Trigonal V3MoN2 from first principles

V3MoN2 was built from Ta3MoN2 (P3m1; itself made from Ta2N by substitution) by replacing Ta by V.

We optimised the atoms and lattice with plane-wave r2SCAN in our DFT code, keeping the symmetry. For comparison we relaxed it with the hybrid HSE06 (our DFT code) and PBEsol (our DFT code).

Computing times, on virtual CPUs of a shared AMD EPYC server
Method | k-points | One run
r2SCAN (our DFT code) | 14×14×4 | 45 s on 1 CPU
PBEsol (our DFT code) | 14×14×4 | 33 s on 1 CPU
r2SCAN+rVV10 (our DFT code) | 14×14×4 | 27 s on 1 CPU
MS1 (VASP) | 14×14×4 | not given
HSE06 (our DFT code) | 11×11×3 | 59 s on 2 CPUs
RPA@r2SCAN (VASP) | n/a | not given
PBEsol+DMFT (w2dynamics) | 18×18×6 | not given
One run is the wall time to compute the 6-atom cell from scratch, at fixed geometry with those k-points, plus any analysis of its bands, orbitals and charges, which differs between methods. The RPA's time for a cell covers about twenty starts of its program, on the primitive cell and several k-meshes, which count as one run. DMFT's k-points and times are for primitive cells, which can have fewer atoms, and one run covers its bands and all the iterations of its loop.

HSE06 tends to make a metal's bands too wide and its moments too large, so a GGA is often nearer to measurement. The density of states is a broadened average over interpolated bands, and can be 20% or more from the value at the Fermi level itself.

data_V3MoN2
_symmetry_space_group_name_H-M 'P3m1'
_symmetry_Int_Tables_number 156
_cell_length_a 2.901
_cell_length_b 2.901
_cell_length_c 8.983
_cell_angle_alpha 90
_cell_angle_beta 90
_cell_angle_gamma 120
loop_
_atom_site_label
_atom_site_fract_x
_atom_site_fract_y
_atom_site_fract_z
N1 0.3333 0.6667 0.014
N2 0.3333 0.6667 0.4954
Mo1 0 0 0.8699
V1 0 0 0.3742
V2 0.6667 0.3333 0.1302
V3 0.6667 0.3333 0.6164

Property | r2SCAN | HSE06 | PBEsol
Formation energy (eV/atom) | −0.810 | −0.757 | −0.851
Volume per atom (Å³) | 10.91 | 10.69 | 10.75
Bulk modulus (GPa) | 261 | 280 | 262
Density of states at E_F (states/eV per atom) | 0.61 | 0.45 | 0.58
Shear modulus (GPa) | 120 | n/a | 135
Debye temperature from elasticity (K) | 619 | n/a | 654

It has no band gap in r2SCAN, and the states at the Fermi level are mainly V d and Mo d. It has none in HSE06 either. The machine-learned potential PET-MAD-S 1.6 disagrees on the shear modulus, giving 80 GPa. Dynamical mean-field theory (PBEsol+DMFT in w2dynamics; U = 3.7 eV and J = 0.53 eV on Mo d; U = 5.8 eV and J = 0.64 eV on V d; a static U of 6 eV on N p) describes the paramagnet at 600 K. Such results depend on U and J, and some true Mott insulators stay metals. The paramagnet is a Fermi liquid. It has a mass enhancement of 1.3 and no large unscreened d moment.

At 0 K, PBEsol finds no imaginary vibration at the zone centre. The RPA's numerical error is about 5 meV per atom in a crystal with a clear gap and 15 in one without, or at times three times that, so it doesn't resolve smaller differences. In RPA@r2SCAN (VASP), at the r2SCAN geometry, this crystal's formation energy from the elements is −0.706 eV/atom.